Relaxed structures: PtGa2

In PtGa2, every Ga atom was replaced by Mg, Zn or Cd. Each began in the structure of PtGa2, and the atoms and the lattice relaxed within its symmetry.

PtCd2 (Fm-3m), relaxed in PBE (VASP) (doubtful):
{"group": "Fm-3m", "cell": {"a": 6.463}, "sites": [["Cd", "8c", 0.25, 0.25, 0.25], ["Pt", "4a", 0, 0, 0]]}

PtCd2 (Fm-3m), held on the lattice of PtGa2, relaxed in PBE (VASP):
{"group": "Fm-3m", "cell": {"a": 6.01}, "sites": [["Cd", "8c", 0.25, 0.25, 0.25], ["Pt", "4a", 0, 0, 0]]}
